Relaxed structures: Ba3Al3SiGe2

In Ba3Al3SiGe2, every Al atom was replaced by Cu, Cd or Sn. Each began in the structure of Ba3Al3SiGe2, and the atoms and the lattice relaxed within its symmetry.

Ba3Al3SiGe2 (R32), relaxed in PBE (VASP):
{"group": "R32", "cell": {"a": 7.549, "c": 15.513}, "sites": [["Al", "9d", 0, 0.3294, 0], ["Ba", "9e", 0, 0.6666, 0.5], ["Ge", "6c", 0, 0, 0.3335], ["Si", "3a", 0, 0, 0]]}

Ba3Al3SiGe2 (R32), relaxed in SCAN (GPAW):
{"group": "R32", "cell": {"a": 7.502, "c": 15.608}, "sites": [["Al", "9d", 0, 0.33, 0], ["Ba", "9e", 0, 0.6668, 0.5], ["Ge", "6c", 0, 0, 0.3335], ["Si", "3a", 0, 0, 0]]}

Ba3Sn3SiGe2 (R32), relaxed in SCAN (GPAW):
{"group": "R32", "cell": {"a": 8.194, "c": 14.8}, "sites": [["Ba", "9e", 0, 0.6689, 0.5], ["Ge", "6c", 0, 0, 0.3313], ["Si", "3a", 0, 0, 0], ["Sn", "9d", 0, 0.3245, 0]]}

Ba3Cd3SiGe2 (R32), held on the lattice of Ba3Al3SiGe2, relaxed in PBE (VASP):
{"group": "R32", "cell": {"a": 7.549, "c": 15.512}, "sites": [["Ba", "9e", 0, 0.6667, 0.5], ["Cd", "9d", 0, 0.3285, 0], ["Ge", "6c", 0, 0, 0.3335], ["Si", "3a", 0, 0, 0]]}
